Orthorhombic Hg2ZnTe3 from first principles

This crystal was built from Cd2ZnTe3 (Immm; itself made from CdTe by substitution) by replacing Cd by Hg.

r2SCAN: meta-GGA DFT (our DFT code), gave the structure
PBEsol: plane-wave DFT (our DFT code), relaxed for itself
SevenNet-0: machine-learned potential, relaxed for itself
r2SCAN+rVV10: meta-GGA DFT (our DFT code), relaxed for itself

Computing times, on virtual CPUs of a shared AMD EPYC server
Method | k-points | One run
r2SCAN (our DFT code) | 9×9×9 | 1.7 min on 1 CPU
r2SCAN (VASP) | 9×9×9 | not given
PBEsol (our DFT code) | 9×9×9 | 71 s on 1 CPU
OFR2 (VASP) | 9×9×9 | not given
r2SCAN+rVV10 (our DFT code) | 9×9×9 | 77 s on 1 CPU
HSE06 (our DFT code) | 7×7×7 | 63 s on 8 CPUs
SevenNet-0 | n/a | under 1 s on 1 CPU
One run is the wall time to compute the 6-atom cell from scratch, at fixed geometry with those k-points, plus any analysis of its bands, orbitals and charges, which differs between methods.

A machine-learned potential finds that this structure, once disturbed, distorts and gains at least 114 meV per atom. The density of states is a broadened average over interpolated bands, and can be 20% or more from the value at the Fermi level itself.

The crystal is orthorhombic (Immm). Its primitive cell in extended XYZ format, in Å:
6
Lattice="-4.212 0 0 0 5.942 0 2.106 -2.971 -6.4132" pbc="T T T"
Zn 0 0 0
Hg -2.106 2.971 -2.16
Hg 0 0 -4.253
Te -2.106 0 -1.968
Te 0 2.971 0
Te 0 2.971 -4.445

Property | r2SCAN | PBEsol | SevenNet-0 | r2SCAN+rVV10
Formation energy (eV/atom) | −0.098 | −0.087 | −0.090 | −0.110
Volume per atom (Å³) | 26.75 | 25.64 | 27.58 | 26.19
Density of states at E_F (states/eV per atom) | 0.52 | 0.52 | n/a | 0.51
Highest phonon at Γ (cm⁻¹) | n/a | 132 | 101 | n/a

It has no band gap in r2SCAN, and the states at the Fermi level are mainly Te p. It has none in HSE06 either.

At 0 K, PBEsol finds no imaginary vibration at the zone centre, though SevenNet-0 finds it unstable, with imaginary vibration at the zone centre (down to 71i cm⁻¹).